Relaxed structures: TlO4Cl

Biaxial strain was applied to TlO4Cl in the (110) plane. Positive strain is tensile. The atoms and the rest of the lattice relaxed, so that the only stress is the imposed one.

TlO4Cl (F-43m), unstable to distortion according to a learned potential, relaxed in PBE (VASP):
{"group": "F-43m", "cell": {"a": 7.784}, "sites": [["Cl", "4a", 0, 0, 0], ["O", "16e", 0.1089, 0.1089, 0.1089], ["Tl", "4b", 0, 0, 0.5]]}

TlO4Cl (F-43m), unstable to distortion according to a learned potential, relaxed in LDA (CP2K):
{"group": "F-43m", "cell": {"a": 7.351}, "sites": [["Cl", "4a", 0, 0, 0], ["O", "16e", 0.1148, 0.1148, 0.8852], ["Tl", "4b", 0, 0, 0.5]]}

TlO4Cl (F-43m), +0.75% biaxial strain in the (110) plane, relaxed in PBE (VASP):
{"group": "Imm2", "cell": {"a": 5.466, "b": 5.546, "c": 7.843}, "sites": [["Cl", "2a", 0, 0, 0.0008], ["O", "4c", 0.2192, 0, 0.1089], ["O", "4d", 0, 0.2161, 0.8927], ["Tl", "2a", 0, 0, 0.4959]]}

TlO4Cl (F-43m), +1.5% biaxial strain in the (110) plane, relaxed in PBE (VASP):
{"group": "Imm2", "cell": {"a": 5.428, "b": 5.587, "c": 7.901}, "sites": [["Cl", "2a", 0, 0, 0.002], ["O", "4c", 0.2207, 0, 0.1092], ["O", "4d", 0, 0.2146, 0.8946], ["Tl", "2a", 0, 0, 0.4905]]}

TlO4Cl (F-43m), +1.5% biaxial strain in the (110) plane, relaxed in LDA (CP2K):
{"group": "Imm2", "cell": {"a": 5.132, "b": 5.276, "c": 7.462}, "sites": [["Cl", "2a", 0, 0, 0.0006], ["O", "4c", 0.2325, 0, 0.1136], ["O", "4d", 0, 0.2264, 0.8871], ["Tl", "2a", 0, 0, 0.498]]}

TlO4Cl (F-43m), +2.25% biaxial strain in the (110) plane, relaxed in PBE (VASP):
{"group": "Imm2", "cell": {"a": 5.397, "b": 5.628, "c": 7.959}, "sites": [["Cl", "2a", 0, 0, 0.003], ["O", "4c", 0.222, 0, 0.1093], ["O", "4d", 0, 0.2131, 0.8963], ["Tl", "2a", 0, 0, 0.4857]]}

TlO4Cl (F-43m), +2.25% biaxial strain in the (110) plane, relaxed in LDA (CP2K):
{"group": "Imm2", "cell": {"a": 5.103, "b": 5.315, "c": 7.517}, "sites": [["Cl", "2a", 0, 0, 0.001], ["O", "4c", 0.2338, 0, 0.1132], ["O", "4d", 0, 0.2248, 0.8883], ["Tl", "2a", 0, 0, 0.4961]]}

TlO4Cl (F-43m), +2.25% biaxial strain in the (110) plane, other dimensions held, relaxed in PBE (VASP):
{"group": "Imm2", "cell": {"a": 5.504, "b": 5.628, "c": 7.959}, "sites": [["Cl", "2a", 0, 0, 0.0033], ["O", "4c", 0.2178, 0, 0.1099], ["O", "4d", 0, 0.2131, 0.8969], ["Tl", "2a", 0, 0, 0.4832]]}

TlO4Cl (F-43m), +2.25% biaxial strain in the (110) plane, other dimensions held, relaxed in LDA (CP2K):
{"group": "Imm2", "cell": {"a": 5.198, "b": 5.315, "c": 7.517}, "sites": [["Cl", "2a", 0, 0, 0.0007], ["O", "4c", 0.2298, 0, 0.1131], ["O", "4d", 0, 0.2249, 0.8881], ["Tl", "2a", 0, 0, 0.4968]]}
